Relaxed structures: Ta5NbRh2

One point defect at a time was put into Ta5NbRh2: Rh vacancy; Ta vacancy (site 2 of 2). The perfect cell has 32 atoms. Its lattice was held, and the atoms relaxed.

Ta5NbRh2 (P-4m2), relaxed in PBEsol:
{"group": "P-4m2", "cell": {"a": 5.119, "c": 5.092}, "sites": [["Nb", "1d", 0, 0, 0.5], ["Rh", "2g", 0, 0.5, 0.2484], ["Ta", "1a", 0, 0, 0], ["Ta", "4k", 0.2503, 0.5, 0.7502]]}

Ta5NbRh2 (P-4m2), relaxed in r2SCAN+D3(BJ):
{"group": "P-4m2", "cell": {"a": 5.127, "c": 5.099}, "sites": [["Nb", "1d", 0, 0, 0.5], ["Rh", "2g", 0, 0.5, 0.2484], ["Ta", "1a", 0, 0, 0], ["Ta", "4k", 0.2503, 0.5, 0.7504]]}

A neutral Rh vacancy in Ta5NbRh2 (P-4m2), 32-atom cell, relaxed in r2SCAN:
{"group": "Imm2", "cell": {"a": 10.298, "b": 10.298, "c": 10.244}, "sites": [["Nb", "4c", 0.2481, 0, 0.9998], ["Nb", "4c", 0.249, 0.5, 0.9997], ["Rh", "2a", 0, 0, 0.375], ["Rh", "2b", 0, 0.5, 0.3739], ["Rh", "2b", 0, 0.5, 0.8738], ["Rh", "8e", 0.2499, 0.2498, 0.6259], ["Ta", "4c", 0.249, 0.5, 0.75], ["Ta", "4c", 0.2493, 0.5, 0.2491], ["Ta", "4d", 0, 0.1258, 0.1256], ["Ta", "4d", 0, 0.1258, 0.6266], ["Ta", "4d", 0, 0.375, 0.1258], ["Ta", "4d", 0, 0.3752, 0.6237], ["Ta", "8e", 0.1245, 0.2489, 0.375], ["Ta", "8e", 0.1254, 0.2499, 0.8747]]}

A neutral Rh vacancy in Ta5NbRh2 (P-4m2), 32-atom cell, relaxed in PBEsol:
{"group": "Imm2", "cell": {"a": 10.238, "b": 10.238, "c": 10.185}, "sites": [["Nb", "4c", 0.2478, 0, 0.9998], ["Nb", "4c", 0.2491, 0.5, 0.9998], ["Rh", "2a", 0, 0, 0.3748], ["Rh", "2b", 0, 0.5, 0.374], ["Rh", "2b", 0, 0.5, 0.8738], ["Rh", "8e", 0.2499, 0.2499, 0.6259], ["Ta", "4c", 0.2489, 0.5, 0.75], ["Ta", "4c", 0.2498, 0.5, 0.2492], ["Ta", "4d", 0, 0.1257, 0.125], ["Ta", "4d", 0, 0.1258, 0.6268], ["Ta", "4d", 0, 0.375, 0.1257], ["Ta", "4d", 0, 0.3751, 0.6236], ["Ta", "8e", 0.1246, 0.2489, 0.375], ["Ta", "8e", 0.1254, 0.2494, 0.8749]]}

A neutral Rh vacancy in Ta5NbRh2 (P-4m2), 32-atom cell, relaxed in r2SCAN+D3(BJ):
{"group": "Imm2", "cell": {"a": 10.255, "b": 10.255, "c": 10.198}, "sites": [["Nb", "4c", 0.2476, 0, 0.9997], ["Nb", "4c", 0.249, 0.5, 0.9997], ["Rh", "2a", 0, 0, 0.375], ["Rh", "2b", 0, 0.5, 0.3739], ["Rh", "2b", 0, 0.5, 0.8739], ["Rh", "8e", 0.2499, 0.2498, 0.6259], ["Ta", "4c", 0.249, 0.5, 0.75], ["Ta", "4c", 0.2498, 0.5, 0.2492], ["Ta", "4d", 0, 0.1257, 0.1251], ["Ta", "4d", 0, 0.1258, 0.6272], ["Ta", "4d", 0, 0.375, 0.1258], ["Ta", "4d", 0, 0.3752, 0.6237], ["Ta", "8e", 0.1245, 0.2489, 0.375], ["Ta", "8e", 0.1253, 0.2493, 0.8747]]}

A neutral Ta vacancy (site 2 of 2) in Ta5NbRh2 (P-4m2), 32-atom cell, relaxed in r2SCAN:
31
Lattice="-5.1488 -5.1488 -5.1218 5.1488 5.1488 -5.1218 5.1488 -5.1488 5.1218" pbc="T T T"
Ta -1.29 -2.598 -6.399
Ta 1.285 -2.577 -6.433
Rh 2.574 -0.014 -6.375
Ta 3.859 2.554 -6.395
Ta 0.005 -5.124 -5.122
Ta 5.144 -5.124 -5.122
Ta -2.574 -6.261 -3.852
Rh 0.021 -2.556 -3.85
Rh 5.128 -2.556 -3.85
Ta 2.574 -6.437 -3.838
Ta 2.574 -3.864 -3.843
Ta 2.574 -1.287 -3.844
Ta 2.574 1.295 -3.844
Rh 5.155 2.588 -3.848
Nb -0.008 -5.118 -2.566
Nb 5.157 -5.118 -2.566
Nb 5.184 0.004 -2.557
Ta -1.285 -7.725 -1.311
Ta 1.29 -7.747 -1.277
Rh 2.574 -5.161 -1.266
Ta 6.439 -2.595 -1.273
Rh 2.574 -0.017 -1.288
Rh 7.723 -0.014 -1.277
Ta 1.285 -2.578 -1.245
Ta 3.864 -2.578 -1.245
Ta 0.035 -5.145 -0.005
Ta 5.114 -5.145 -0.005
Ta 2.574 -6.644 1.275
Ta 2.574 -3.867 1.278
Rh 5.143 -2.56 1.274
Nb 5.114 -5.145 2.565

A neutral Ta vacancy (site 2 of 2) in Ta5NbRh2 (P-4m2), 32-atom cell, relaxed in PBEsol:
31
Lattice="-5.1189 -5.1189 -5.0923 5.1189 5.1189 -5.0923 5.1189 -5.1189 5.0923" pbc="T T T"
Ta -1.281 -2.583 -6.361
Ta 1.278 -2.563 -6.398
Ta 3.837 2.538 -6.362
Rh 2.559 -0.011 -6.336
Ta 0.002 -5.094 -5.094
Ta 2.559 -6.4 -3.816
Ta -2.559 -6.216 -3.826
Ta 2.559 -3.842 -3.819
Rh 0.023 -2.545 -3.828
Rh 5.096 -2.545 -3.828
Ta 2.559 -1.28 -3.821
Ta 2.559 1.287 -3.821
Rh 5.125 2.576 -3.826
Nb -0.008 -5.089 -2.55
Nb 5.127 -5.089 -2.55
Nb 5.154 0.004 -2.544
Ta -1.278 -7.682 -1.305
Ta 1.281 -7.702 -1.269
Rh 2.559 -5.133 -1.258
Ta 6.401 -2.581 -1.27
Rh 2.559 -0.014 -1.283
Rh 7.678 -0.016 -1.27
Ta 1.278 -2.563 -1.237
Ta 3.841 -2.563 -1.237
Ta -0.002 -10.213 -0.002
Ta 0.035 -5.116 -0.004
Ta 5.084 -5.116 -0.004
Ta 2.559 -6.609 1.269
Ta 2.559 -3.843 1.272
Rh 5.113 -2.543 1.267
Nb 5.084 -5.115 2.549

A neutral Ta vacancy (site 2 of 2) in Ta5NbRh2 (P-4m2), 32-atom cell, relaxed in r2SCAN+D3(BJ):
31
Lattice="-5.1273 -5.1273 -5.0989 5.1273 5.1273 -5.0989 5.1273 -5.1273 5.0989" pbc="T T T"
Ta -1.285 -2.588 -6.369
Ta 1.279 -2.565 -6.405
Ta 3.842 2.542 -6.369
Rh 2.564 -0.012 -6.35
Ta 0.003 -5.101 -5.099
Ta 5.125 -5.101 -5.099
Ta 2.564 -6.41 -3.822
Ta -2.564 -6.226 -3.833
Ta 2.564 -3.848 -3.825
Rh 0.018 -2.548 -3.833
Rh 5.109 -2.548 -3.833
Ta 2.564 -1.282 -3.826
Ta 2.564 1.289 -3.826
Rh 5.134 2.579 -3.83
Nb -0.01 -5.096 -2.555
Nb 5.137 -5.096 -2.555
Nb 5.162 0.003 -2.546
Ta -1.279 -7.693 -1.306
Ta 1.285 -7.716 -1.27
Rh 2.564 -5.141 -1.26
Ta 6.412 -2.586 -1.27
Rh 2.564 -0.014 -1.28
Rh 7.691 -0.015 -1.273
Ta 1.28 -2.566 -1.239
Ta 3.848 -2.566 -1.239
Ta 0.035 -5.125 -0.005
Ta 5.092 -5.125 -0.005
Ta 2.564 -6.624 1.269
Ta 2.564 -3.85 1.272
Rh 5.121 -2.549 1.269
Nb 5.092 -5.124 2.553
